Relaxed structures: LaCoIn5

In LaCoIn5, every In atom was replaced by Al, Ga, Cd or Sn. Each began in the structure of LaCoIn5, and the atoms and the lattice relaxed within its symmetry.

LaCoIn5 (P4/mmm), relaxed in PBEsol (our DFT code):
{"group": "P4/mmm", "cell": {"a": 4.589, "c": 7.556}, "sites": [["Co", "1b", 0, 0, 0.5], ["In", "1c", 0.5, 0.5, 0], ["In", "4i", 0, 0.5, 0.3118], ["La", "1a", 0, 0, 0]]}

LaCoIn5 (P4/mmm), relaxed in optB86b-vdW (VASP):
{"group": "P4/mmm", "cell": {"a": 4.627, "c": 7.634}, "sites": [["Co", "1b", 0, 0, 0.5], ["In", "1c", 0.5, 0.5, 0], ["In", "4i", 0, 0.5, 0.3118], ["La", "1a", 0, 0, 0]]}

LaCoIn5 (P4/mmm), relaxed in SCAN+rVV10 (VASP):
{"group": "P4/mmm", "cell": {"a": 4.6, "c": 7.588}, "sites": [["Co", "1b", 0, 0, 0.5], ["In", "1c", 0.5, 0.5, 0], ["In", "4i", 0, 0.5, 0.3138], ["La", "1a", 0, 0, 0]]}

LaCoIn5 (P4/mmm), relaxed in LDA (CP2K):
{"group": "P4/mmm", "cell": {"a": 4.549, "c": 7.516}, "sites": [["Co", "1b", 0, 0, 0.5], ["In", "1c", 0.5, 0.5, 0], ["In", "4i", 0, 0.5, 0.3123], ["La", "1a", 0, 0, 0]]}

LaCoAl5 (P4/mmm), relaxed in PBEsol (our DFT code):
{"group": "P4/mmm", "cell": {"a": 4.253, "c": 7.027}, "sites": [["Al", "1c", 0.5, 0.5, 0], ["Al", "4i", 0, 0.5, 0.3174], ["Co", "1b", 0, 0, 0.5], ["La", "1a", 0, 0, 0]]}

LaCoAl5 (P4/mmm), relaxed in HSE06 (our DFT code):
{"group": "P4/mmm", "cell": {"a": 4.258, "c": 7.073}, "sites": [["Al", "1c", 0.5, 0.5, 0], ["Al", "4i", 0, 0.5, 0.3196], ["Co", "1b", 0, 0, 0.5], ["La", "1a", 0, 0, 0]]}

LaCoGa5 (P4/mmm), relaxed in PBEsol (our DFT code):
{"group": "P4/mmm", "cell": {"a": 4.268, "c": 6.93}, "sites": [["Co", "1b", 0, 0, 0.5], ["Ga", "1c", 0.5, 0.5, 0], ["Ga", "4i", 0, 0.5, 0.3175], ["La", "1a", 0, 0, 0]]}

LaCoGa5 (P4/mmm), relaxed in HSE06 (our DFT code):
{"group": "P4/mmm", "cell": {"a": 4.288, "c": 7.017}, "sites": [["Co", "1b", 0, 0, 0.5], ["Ga", "1c", 0.5, 0.5, 0], ["Ga", "4i", 0, 0.5, 0.3192], ["La", "1a", 0, 0, 0]]}

LaCoCd5 (P4/mmm), spin-polarized, unstable to distortion according to a learned potential, relaxed in r2SCAN (our DFT code) (doubtful: the run may have ended in a false, metastable or unconverged electronic or spin state):
{"group": "P4/mmm", "cell": {"a": 4.778, "c": 7.274}, "sites": [["Cd", "1c", 0.5, 0.5, 0], ["Cd", "4i", 0, 0.5, 0.3072], ["Co", "1b", 0, 0, 0.5], ["La", "1a", 0, 0, 0]]}

LaCoCd5 (P4/mmm), spin-polarized, unstable to distortion according to a learned potential, relaxed in HSE06 (our DFT code):
{"group": "P4/mmm", "cell": {"a": 4.84, "c": 7.387}, "sites": [["Cd", "1c", 0.5, 0.5, 0], ["Cd", "4i", 0, 0.5, 0.3043], ["Co", "1b", 0, 0, 0.5], ["La", "1a", 0, 0, 0]]}

LaCoSn5 (P4/mmm), relaxed in optB86b-vdW (VASP):
{"group": "P4/mmm", "cell": {"a": 4.633, "c": 7.783}, "sites": [["Co", "1b", 0, 0, 0.5], ["La", "1a", 0, 0, 0], ["Sn", "1c", 0.5, 0.5, 0], ["Sn", "4i", 0, 0.5, 0.3118]]}

LaCoSn5 (P4/mmm), relaxed in r2SCAN (our DFT code):
{"group": "P4/mmm", "cell": {"a": 4.634, "c": 7.822}, "sites": [["Co", "1b", 0, 0, 0.5], ["La", "1a", 0, 0, 0], ["Sn", "1c", 0.5, 0.5, 0], ["Sn", "4i", 0, 0.5, 0.3137]]}

LaCoSn5 (P4/mmm), relaxed in SCAN+rVV10 (VASP):
{"group": "P4/mmm", "cell": {"a": 4.605, "c": 7.761}, "sites": [["Co", "1b", 0, 0, 0.5], ["La", "1a", 0, 0, 0], ["Sn", "1c", 0.5, 0.5, 0], ["Sn", "4i", 0, 0.5, 0.3133]]}

LaCoSn5 (P4/mmm), relaxed in HSE06 (our DFT code):
{"group": "P4/mmm", "cell": {"a": 4.615, "c": 7.79}, "sites": [["Co", "1b", 0, 0, 0.5], ["La", "1a", 0, 0, 0], ["Sn", "1c", 0.5, 0.5, 0], ["Sn", "4i", 0, 0.5, 0.3141]]}

LaCoSn5 (P4/mmm), relaxed in LDA (CP2K):
{"group": "P4/mmm", "cell": {"a": 4.567, "c": 7.664}, "sites": [["Co", "1b", 0, 0, 0.5], ["La", "1a", 0, 0, 0], ["Sn", "1c", 0.5, 0.5, 0], ["Sn", "4i", 0, 0.5, 0.3129]]}

LaCoCd5 (P4/mmm), held on the lattice of LaCoIn5, spin-polarized, relaxed in PBEsol (our DFT code):
{"group": "P4/mmm", "cell": {"a": 4.589, "c": 7.556}, "sites": [["Cd", "1c", 0.5, 0.5, 0], ["Cd", "4i", 0, 0.5, 0.3134], ["Co", "1b", 0, 0, 0.5], ["La", "1a", 0, 0, 0]]}

LaCoCd5 (P4/mmm), held on the lattice of LaCoIn5, spin-polarized, relaxed in r2SCAN (our DFT code):
{"group": "P4/mmm", "cell": {"a": 4.635, "c": 7.634}, "sites": [["Cd", "1c", 0.5, 0.5, 0], ["Cd", "4i", 0, 0.5, 0.3088], ["Co", "1b", 0, 0, 0.5], ["La", "1a", 0, 0, 0]]}

LaCoCd5 (P4/mmm), held on the lattice of LaCoIn5, spin-polarized, relaxed in HSE06 (our DFT code) (doubtful):
{"group": "P4/mmm", "cell": {"a": 4.615, "c": 7.643}, "sites": [["Cd", "1c", 0.5, 0.5, 0], ["Cd", "4i", 0, 0.5, 0.3065], ["Co", "1b", 0, 0, 0.5], ["La", "1a", 0, 0, 0]]}
